Relaxed structures: Mg2Cd3ZnS6

In Mg2Cd3ZnS6, every Cd atom was replaced by Cu or Ge. Each began in the structure of Mg2Cd3ZnS6, and the atoms and the lattice relaxed within its symmetry.

Mg2Cd3ZnS6 (P2/m), unstable to distortion according to a learned potential, relaxed in PBEsol (GPAW):
{"group": "P2/m", "cell": {"a": 6.463, "b": 3.739, "c": 9.144, "beta": 90.1}, "sites": [["Cd", "1a", 0, 0, 0], ["Cd", "2m", 0.3349, 0, 0.6678], ["Mg", "2n", 0.168, 0.5, 0.332], ["S", "1c", 0, 0, 0.5], ["S", "1h", 0.5, 0.5, 0.5], ["S", "2m", 0.3329, 0, 0.163], ["S", "2n", 0.1808, 0.5, 0.8389], ["Zn", "1e", 0.5, 0.5, 0]]}

Mg2Cu3ZnS6 (P2/m), unstable to distortion according to a learned potential, relaxed in PBEsol (GPAW):
{"group": "P2/m", "cell": {"a": 6.148, "b": 3.512, "c": 8.677, "beta": 90.85}, "sites": [["Cu", "1a", 0, 0, 0], ["Cu", "2m", 0.3283, 0, 0.3395], ["Mg", "2n", 0.1629, 0.5, 0.6708], ["S", "1c", 0, 0, 0.5], ["S", "1h", 0.5, 0.5, 0.5], ["S", "2m", 0.3049, 0, 0.8533], ["S", "2n", 0.1987, 0.5, 0.1793], ["Zn", "1e", 0.5, 0.5, 0]]}

Mg2Ge3ZnS6 (P2/m), unstable to distortion according to a learned potential, relaxed in PBEsol (GPAW):
{"group": "P2/m", "cell": {"a": 6.401, "b": 3.703, "c": 9.063, "beta": 90.07}, "sites": [["Ge", "1a", 0, 0, 0], ["Ge", "2m", 0.3339, 0, 0.6687], ["Mg", "2n", 0.1674, 0.5, 0.3326], ["S", "1c", 0, 0, 0.5], ["S", "1h", 0.5, 0.5, 0.5], ["S", "2m", 0.3376, 0, 0.1614], ["S", "2n", 0.1689, 0.5, 0.8353], ["Zn", "1e", 0.5, 0.5, 0]]}

Mg2Ge3ZnS6 (P2/m), held on the lattice of Mg2Cd3ZnS6, relaxed in r2SCAN (VASP):
{"group": "P2/m", "cell": {"a": 6.574, "b": 3.78, "c": 9.304, "beta": 90.49}, "sites": [["Ge", "1a", 0, 0, 0], ["Ge", "2m", 0.3346, 0, 0.6693], ["Mg", "2n", 0.1672, 0.5, 0.3342], ["S", "1c", 0, 0, 0.5], ["S", "1h", 0.5, 0.5, 0.5], ["S", "2m", 0.3365, 0, 0.1629], ["S", "2n", 0.1685, 0.5, 0.8349], ["Zn", "1e", 0.5, 0.5, 0]]}

Mg2Ge3ZnS6 (P2/m), held on the lattice of Mg2Cd3ZnS6, relaxed in PBEsol (GPAW):
{"group": "P2/m", "cell": {"a": 6.461, "b": 3.741, "c": 9.143, "beta": 90.12}, "sites": [["Ge", "1a", 0, 0, 0], ["Ge", "2m", 0.3339, 0, 0.6689], ["Mg", "2n", 0.1674, 0.5, 0.3328], ["S", "1c", 0, 0, 0.5], ["S", "1h", 0.5, 0.5, 0.5], ["S", "2m", 0.3379, 0, 0.1612], ["S", "2n", 0.169, 0.5, 0.8353], ["Zn", "1e", 0.5, 0.5, 0]]}
